Relaxed structures: InGaN2

In InGaN2, every Ga atom was replaced by Al or Sc. Each began in the structure of InGaN2, and the atoms and the lattice relaxed within its symmetry.

InScN2 (P3m1), relaxed in PBEsol:
{"group": "P3m1", "cell": {"a": 3.561, "c": 10.652}, "sites": [["In", "1a", 0, 0, 0.739], ["In", "1c", "2/3", "1/3", 0.0038], ["N", "1a", 0, 0, 0.4397], ["N", "1a", 0, 0, 0.946], ["N", "1c", "2/3", "1/3", 0.2102], ["N", "1c", "2/3", "1/3", 0.6813], ["Sc", "1a", 0, 0, 0.2466], ["Sc", "1c", "2/3", "1/3", 0.4834]]}

InAlN2 (P3m1), held on the lattice of InGaN2, relaxed in PBEsol:
{"group": "P3m1", "cell": {"a": 3.354, "c": 11.0}, "sites": [["Al", "1a", 0, 0, 0.2644], ["Al", "1c", "2/3", "1/3", 0.4882], ["In", "1a", 0, 0, 0.7373], ["In", "1c", "2/3", "1/3", 0.0128], ["N", "1a", 0, 0, 0.4375], ["N", "1a", 0, 0, 0.935], ["N", "1c", "2/3", "1/3", 0.2146], ["N", "1c", "2/3", "1/3", 0.6603]]}
